Relaxed structures: In2AlP3

Films of In2AlP3 with (10-10) faces were cut to different thicknesses. Each has the bulk's composition, and bare surfaces. Indices refer to the conventional cell of the ordered crystal (P-3m1). On the cubic axes of the simpler crystal in which Al and In aren't told apart, (10-10) is of the type {211}. The in-plane lattice was held at the bulk's, and all atoms relaxed.

In2AlP3 (P-3m1), relaxed in PBE (VASP):
{"group": "P-3m1", "cell": {"a": 3.81, "c": 9.333}, "sites": [["Al", "1a", 0, 0, 0], ["In", "2d", "1/3", "2/3", 0.3254], ["P", "1b", 0, 0, 0.5], ["P", "2d", "1/3", "2/3", 0.8574]]}

The (10-10) surface of In2AlP3 (P-3m1), 6.6 Å film, relaxed in PBE (VASP):
12
Lattice="3.8098 0 0 0 9.3338 0 0 0 18.4984" pbc="T T F"
In 0 3.027 5.798
P 0 8.026 6.921
P 1.905 4.237 7.59
P 0 0.904 7.886
Al 1.905 8.747 8.213
In 0 5.837 8.409
In 1.905 3.496 10.089
Al 0 0.587 10.286
P 1.905 8.43 10.612
P 0 5.097 10.908
P 1.905 1.308 11.577
In 1.905 6.307 12.7

The (10-10) surface of In2AlP3 (P-3m1), 9.9 Å film, relaxed in PBE (VASP):
18
Lattice="3.8098 0 0 0 9.3338 0 0 0 21.7974" pbc="T T F"
In 0 2.93 6.122
P 0 8.415 6.865
P 1.905 4.653 7.417
Al 1.905 8.819 8.252
P 0 0.964 8.378
In 0 6.18 8.538
In 1.905 3.362 9.616
P 1.905 7.806 10.354
Al 0 0 10.899
P 0 4.667 10.899
P 1.905 1.528 11.443
In 1.905 5.972 12.181
In 0 3.154 13.26
P 0 8.369 13.419
Al 1.905 0.515 13.545
P 1.905 4.681 14.381
P 0 0.919 14.932
In 0 6.404 15.676

The (10-10) surface of In2AlP3 (P-3m1), 13.2 Å film, relaxed in PBE (VASP):
24
Lattice="3.8098 0 0 0 9.3338 0 0 0 25.0965" pbc="T T F"
In 0 3.244 5.773
P 0 8.387 6.51
P 1.905 4.673 7.416
P 0 1.064 7.793
Al 1.905 8.887 7.87
In 0 6.274 8.387
In 1.905 3.558 9.699
P 1.905 7.975 10.023
Al 0 0.279 10.206
P 0 4.979 10.863
P 1.905 1.545 11.282
In 1.905 6.335 12.271
In 0 2.999 12.825
P 0 7.788 13.815
P 1.905 4.355 14.233
Al 1.905 9.055 14.89
P 0 1.358 15.074
In 0 5.776 15.397
In 1.905 3.059 16.709
Al 0 0.447 17.226
P 1.905 8.27 17.303
P 0 4.661 17.681
P 1.905 0.947 18.587
In 1.905 6.09 19.323
